Relaxed structures: Hg4S2SeTe

Films of Hg4S2SeTe with (010) faces were cut to different thicknesses. Each has the bulk's composition, and bare surfaces. Indices refer to the conventional cell of the ordered crystal (Cm). On the hexagonal axes of the simpler crystal in which Se and Te aren't told apart, (010) is of the type {11-20}. The in-plane lattice was held at the bulk's, and all atoms relaxed.

The (010) surface of Hg4S2SeTe (Cm), 4.3 Å film, relaxed in PBEsol (VASP):
16
Lattice="7.4774 0.004 0 -2.5011 14.1564 0 0 0 15.1592" pbc="T T F"
Te 3.882 8.107 5.983
Se 1.4 0.995 6.317
S 1.417 11.682 6.442
S 6.453 4.516 6.468
Hg 6.073 6.903 7.135
Hg 3.56 10.593 7.156
Hg 1.089 3.397 7.258
Hg 1.015 13.99 7.326
Hg 2.266 6.912 7.834
Hg -0.161 10.475 7.901
Hg 4.81 3.515 8.003
Hg 4.823 13.981 8.024
S 2.667 4.604 8.717
S 5.202 11.595 8.691
Se 0.149 8.073 8.842
Te 5.132 1.029 9.177

The (010) surface of Hg4S2SeTe (Cm), 6.5 Å film, relaxed in PBEsol (VASP):
24
Lattice="7.4774 0.004 0 -2.5011 14.1564 0 0 0 17.3184" pbc="T T F"
Te 3.716 7.985 6.15
Se 1.184 0.927 6.297
S 6.387 4.468 6.473
S 1.251 11.477 6.457
Hg 6.093 6.884 6.925
Hg 0.884 13.876 6.866
Hg 1.102 3.412 7.035
Hg 3.52 10.589 7.018
Hg 0.238 0.106 8.659
Te 5.064 1.013 8.659
Hg 5.218 3.825 8.659
S 2.691 4.544 8.659
Hg 2.74 7.174 8.659
Se 0.176 8.08 8.659
Hg 0.148 10.773 8.659
S 5.139 11.64 8.659
Hg 1.102 3.412 10.283
Hg 3.52 10.589 10.3
Hg 6.093 6.884 10.393
Hg 0.884 13.876 10.452
S 6.387 4.468 10.846
S 1.251 11.477 10.861
Se 1.184 0.927 11.021
Te 3.716 7.985 11.169

The (010) surface of Hg4S2SeTe (Cm), 8.6 Å film, relaxed in PBEsol (VASP):
32
Lattice="7.4774 0.004 0 -2.5011 14.1564 0 0 0 19.4776" pbc="T T F"
Te 3.812 8.079 6.001
Se 1.318 0.969 6.213
S 6.417 4.519 6.493
S 1.336 11.541 6.503
Hg 6.044 6.921 7.105
Hg 0.949 13.925 7.107
Hg 1.056 3.352 7.211
Hg 3.54 10.556 7.208
Hg 2.455 6.999 8.142
Hg -2.42 14.048 8.236
Hg 4.923 3.707 8.291
Hg -0.036 10.617 8.362
S 2.581 4.53 8.79
S 5.122 11.589 8.823
Te 5.092 0.989 8.924
Se 0.111 8.023 8.875
Se 1.361 0.945 10.603
Te 3.841 8.067 10.554
S 6.372 4.511 10.655
S 1.33 11.608 10.688
Hg 1.214 3.539 11.115
Hg -1.169 6.97 11.242
Hg 3.672 10.785 11.187
Hg 1.205 14.077 11.336
Hg 4.791 3.478 12.269
Hg -0.195 10.43 12.266
Hg 2.2 6.847 12.371
Hg 4.793 13.999 12.373
S 2.586 4.463 12.975
S 5.167 11.597 12.985
Se 0.068 8.048 13.265
Te 5.063 1 13.477

The (010) surface of Hg4S2SeTe (Cm), 10.8 Å film, relaxed in PBEsol (VASP):
40
Lattice="7.4774 0.004 0 -2.5011 14.1564 0 0 0 21.6369" pbc="T T F"
Te 3.724 8.05 6.052
Se 1.125 0.944 6.255
S 1.27 11.401 6.519
S 6.384 4.443 6.551
Hg 0.734 13.769 6.82
Hg 5.996 6.85 6.964
Hg 1.087 3.36 7.193
Hg 3.553 10.567 7.179
Hg 2.573 7.077 8.387
Hg 0.111 0.042 8.549
Te 4.966 0.955 8.547
Hg 5.125 3.75 8.631
Se 0.095 8.029 8.679
Hg 0.088 10.701 8.652
S 2.636 4.519 8.757
S 5.128 11.626 8.781
Se 1.257 0.945 10.818
Hg 1.323 3.624 10.818
S 6.354 4.464 10.818
Hg -1.11 7.006 10.818
Te 3.749 7.982 10.818
Hg 3.74 10.779 10.818
S 1.268 11.531 10.818
Hg 1.238 14.094 10.818
S 2.636 4.519 12.879
S 5.128 11.626 12.856
Hg 5.125 3.75 13.006
Se 0.095 8.029 12.958
Hg 0.088 10.701 12.984
Hg 0.111 0.042 13.088
Te 4.966 0.955 13.089
Hg 2.573 7.077 13.25
Hg 1.087 3.36 14.443
Hg 3.553 10.567 14.458
Hg 5.996 6.85 14.673
Hg 0.734 13.769 14.817
S 6.384 4.443 15.086
S 1.27 11.401 15.118
Se 1.125 0.944 15.382
Te 3.724 8.05 15.585
